Crystal record: V4SnN2O (P-6m2)

V4SnN2O was built from Ti4SnN2O (P-6m2) by replacing Ti by V.

We optimised the atoms and lattice with plane-wave r2SCAN in our DFT code, keeping the symmetry. We then ran the hybrid HSE06 (our DFT code) on the result. For comparison we relaxed it with PBEsol (our DFT code) and the machine-learned potential PET-OMat-S.

Computing times, on virtual CPUs of a shared AMD EPYC server
Method | k-points | One run
r2SCAN (our DFT code) | 15×15×3 | 42 s on 1 CPU
r2SCAN (GPAW) | 15×15×3 | not given
PBEsol (our DFT code) | 15×15×3 | 21 s on 1 CPU
r2SCAN+rVV10 (VASP) | 15×15×3 | not given
OFR2 (VASP) | 15×15×3 | not given
HSE06 (our DFT code) | 12×12×3 | 44 s on 4 CPUs
HSE12s (our DFT code) | 12×12×3 | 56 s on 4 CPUs
PET-OMat-S | n/a | under 1 s on 1 CPU
PBEsol+DMFT (w2dynamics) | 20×20×6 | not given
One run is the wall time to compute the 8-atom cell from scratch, at fixed geometry with those k-points, plus any analysis of its bands, orbitals and charges, which differs between methods. DMFT's k-points and times are for primitive cells, which can have fewer atoms, and one run covers its bands and all the iterations of its loop.

HSE06 tends to make a metal's bands too wide and its moments too large, so a GGA is often nearer to measurement. The density of states is a broadened average over interpolated bands, and can be 20% or more from the value at the Fermi level itself.

The crystal is hexagonal (P-6m2). Its primitive cell in POSCAR format:
V4SnN2O
1.0
3.0615 0 0
-1.5307 2.6513 0
0 0 10.9715
N O V Sn
2 1 4 1
Direct
0.6667 0.3333 0.2903
0.6667 0.3333 0.7097
0.3333 0.6667 0.5
0 0 0.3797
0 0 0.6203
0.3333 0.6667 0.2091
0.3333 0.6667 0.7909
0 0 0

At 0 K, PBEsol finds no imaginary vibration in a supercell of 400 atoms, though PET-OMat-S finds it unstable against strain.

Property | Method and value
Formation energy (eV/atom) | r2SCAN gives −1.101, PBEsol gives −1.119
Volume per atom (Å³) | r2SCAN gives 11.13, PBEsol gives 10.88, PET-OMat-S gives 11.70
Bulk modulus (GPa) | PBEsol gives 204
Density of states at E_F (states/eV per atom) | r2SCAN gives 0.80, HSE06 gives 0.55, PBEsol gives 0.94
Shear modulus (GPa) | PBEsol gives 43
Debye temperature from elasticity (K) | PBEsol gives 376
Highest phonon at Γ (cm⁻¹) | PBEsol gives 657, PET-OMat-S gives 550

It has no band gap in r2SCAN, and the states at the Fermi level are mainly V d. It has none in HSE06 or HSE12s either. Dynamical mean-field theory (PBEsol+DMFT in w2dynamics; U = 5.8 eV and J = 0.64 eV on V d; a static U of 6 eV on N p and 8 eV on O p) describes the paramagnet at 600 K. Such results depend on U and J, and some true Mott insulators stay metals. The paramagnet is a Fermi liquid. It has a mass enhancement of 1.5 and no large unscreened d moment.